Relaxed structures: MnFe2Pd4Pt5

A uniaxial stress strained MnFe2Pd4Pt5 along [010]. Positive strain is tensile. Indices refer to the conventional cell of the ordered crystal (Pmm2). On the tetragonal axes of the simpler crystal in which Pt and Pd aren't told apart, [010] is of the type <100>. The atoms and the rest of the lattice relaxed, so that the only stress is the imposed one.

MnFe2Pd4Pt5 (Pmm2), -1% uniaxial strain along [010], spin-polarized, relaxed in PBEsol (VASP):
{"group": "Pmm2", "cell": {"a": 3.813, "b": 3.858, "c": 11.596}, "sites": [["Fe", "1a", 0, 0, 0.3338], ["Fe", "1a", 0, 0, 0.6667], ["Mn", "1a", 0, 0, 0.9999], ["Pd", "1b", 0, 0.5, 0.1692], ["Pd", "1b", 0, 0.5, 0.5002], ["Pd", "1c", 0.5, 0, 0.4998], ["Pd", "1d", 0.5, 0.5, 0.6643], ["Pt", "1b", 0, 0.5, 0.8299], ["Pt", "1c", 0.5, 0, 0.1696], ["Pt", "1c", 0.5, 0, 0.8307], ["Pt", "1d", 0.5, 0.5, 0.0006], ["Pt", "1d", 0.5, 0.5, 0.3352]]}

MnFe2Pd4Pt5 (Pmm2), +1% uniaxial strain along [010], spin-polarized, relaxed in PBEsol (VASP):
{"group": "Pmm2", "cell": {"a": 3.827, "b": 3.89, "c": 11.517}, "sites": [["Fe", "1a", 0, 0, 0.3333], ["Fe", "1a", 0, 0, 0.6662], ["Mn", "1a", 0, 0, 0.0001], ["Pd", "1b", 0, 0.5, 0.5001], ["Pd", "1c", 0.5, 0, 0.4998], ["Pd", "1c", 0.5, 0, 0.8304], ["Pd", "1d", 0.5, 0.5, 0.3357], ["Pt", "1b", 0, 0.5, 0.1692], ["Pt", "1b", 0, 0.5, 0.8305], ["Pt", "1c", 0.5, 0, 0.1704], ["Pt", "1d", 0.5, 0.5, 0.6647], ["Pt", "1d", 0.5, 0.5, 0.9994]]}

MnFe2Pd4Pt5 (Pmm2), +2% uniaxial strain along [010], spin-polarized, relaxed in PBEsol (VASP):
{"group": "Pmm2", "cell": {"a": 3.814, "b": 3.928, "c": 11.477}, "sites": [["Fe", "1a", 0, 0, 0.3334], ["Fe", "1a", 0, 0, 0.6662], ["Mn", "1a", 0, 0, 0.0001], ["Pd", "1b", 0, 0.5, 0.5], ["Pd", "1c", 0.5, 0, 0.4999], ["Pd", "1c", 0.5, 0, 0.8302], ["Pd", "1d", 0.5, 0.5, 0.3358], ["Pt", "1b", 0, 0.5, 0.1692], ["Pt", "1b", 0, 0.5, 0.8306], ["Pt", "1c", 0.5, 0, 0.1706], ["Pt", "1d", 0.5, 0.5, 0.6646], ["Pt", "1d", 0.5, 0.5, 0.9994]]}

MnFe2Pd4Pt5 (Pmm2), +2% uniaxial strain along [010], other dimensions held, spin-polarized, relaxed in PBEsol (VASP):
{"group": "Pmm2", "cell": {"a": 3.842, "b": 3.928, "c": 11.556}, "sites": [["Fe", "1a", 0, 0, 0.3329], ["Fe", "1a", 0, 0, 0.6665], ["Mn", "1a", 0, 0, 0.0001], ["Pd", "1b", 0, 0.5, 0.5003], ["Pd", "1c", 0.5, 0, 0.5], ["Pd", "1c", 0.5, 0, 0.8302], ["Pd", "1d", 0.5, 0.5, 0.3356], ["Pt", "1b", 0, 0.5, 0.1691], ["Pt", "1b", 0, 0.5, 0.8305], ["Pt", "1c", 0.5, 0, 0.1705], ["Pt", "1d", 0.5, 0.5, 0.6648], ["Pt", "1d", 0.5, 0.5, 0.9994]]}
